Relaxed structures: VSnS4

Sheets with different numbers of (100) layers were taken from layered VSnS4, stacked as in the bulk. Indices refer to the conventional cell of the ordered crystal (P2/c). Each sheet stands free in vacuum, and its atoms and in-plane lattice relaxed.

A sheet of VSnS4 (P2/c), 1 layer, spin-polarized, relaxed in rVV10:
12
Lattice="6.0701 0 0 0 7.2593 0 0 0 15.8659" pbc="T T F"
S 0.55 1.11 6.513
S 3.454 2.823 6.476
S 0.418 4.436 6.476
S 3.585 6.15 6.513
Sn 4.553 0.813 7.933
V 1.518 3.053 7.933
V 4.553 4.207 7.933
Sn 1.518 6.447 7.933
S 2.485 1.11 9.353
S 5.652 2.823 9.39
S 2.617 4.436 9.39
S 5.52 6.15 9.353

A sheet of VSnS4 (P2/c), 2 layers, spin-polarized, relaxed in rVV10:
24
Lattice="6.0876 0 0 0 7.2936 0 0 0 21.569" pbc="T T F"
S 0.59 1.153 6.418
S 3.634 6.14 6.418
S 3.487 2.898 6.528
S 0.443 4.395 6.528
Sn 4.543 0.827 7.721
Sn 1.499 6.466 7.721
V 1.658 3.025 8.071
V 4.701 4.269 8.071
S 2.516 1.071 9.266
S 5.56 6.222 9.266
S 5.681 2.772 9.401
S 2.637 4.522 9.401
S 3.543 2.772 12.168
S 0.499 4.522 12.168
S 0.619 1.071 12.304
S 3.663 6.222 12.304
V 1.478 3.025 13.498
V 4.522 4.269 13.498
Sn 4.68 0.827 13.848
Sn 1.637 6.466 13.848
S 5.736 2.898 15.041
S 2.692 4.395 15.041
S 2.546 1.153 15.151
S 5.589 6.14 15.151
